Computed properties of In3Ga3AsPSb4 (Cm)

In3Ga3AsPSb4 was built from In3Ga3As2Sb4 (Cm; itself made from InSb by substitution) by replacing 50% of the As by P in an ordered pattern.

We optimised the atoms and lattice with plane-wave PBE in VASP, keeping the symmetry. For comparison we relaxed it with the machine-learned potential MACE-MPA-0+D3(BJ).

Computing times, on virtual CPUs of a shared server
Method | k-points | One run
PBE (VASP) | 6×6×2 | 2.6 min on 6 CPUs
r2SCAN (VASP) | 6×6×2 | 7.4 min on 8 CPUs
PBE0 (VASP) | 4×4×1 | 8.3 min on 16 CPUs
MACE-MPA-0+D3(BJ) | n/a | under 1 s on 1 CPU
One run is the wall time to compute the 12-atom cell from scratch, at fixed geometry with those k-points, plus any analysis of its bands, orbitals and charges, which differs between methods.

The formation energy's elemental references include orthorhombic P.

The crystal is monoclinic (Cm). Its primitive cell in POSCAR format:
In3Ga3AsPSb4
1.0
7.2677 -2.2022 0.0026
7.2677 2.2022 0.0026
-5.2814 0 11.3382
Ga P As In Sb
3 1 1 3 4
Direct
0.6731 0.6731 0.3454
0.9926 0.9926 0.5054
0.3455 0.3455 0.6532
0.4907 0.4907 0.6066
0.8328 0.8328 0.3143
0.9964 0.9964 0.9978
0.654 0.654 0.8057
0.3347 0.3347 0.19
0.1718 0.1718 0.9556
0.5081 0.5081 0.142
0.1645 0.1645 0.4639
0.8356 0.8356 0.7702

Property | PBE | MACE-MPA-0+D3(BJ)
Formation energy (eV/atom) | −0.154 | −0.109
Volume per atom (Å³) | 30.25 | 28.93
Bulk modulus (GPa) | n/a | 52

It has no band gap in PBE.

At 0 K, MACE-MPA-0+D3(BJ) finds no imaginary vibration in a supercell of 48 atoms.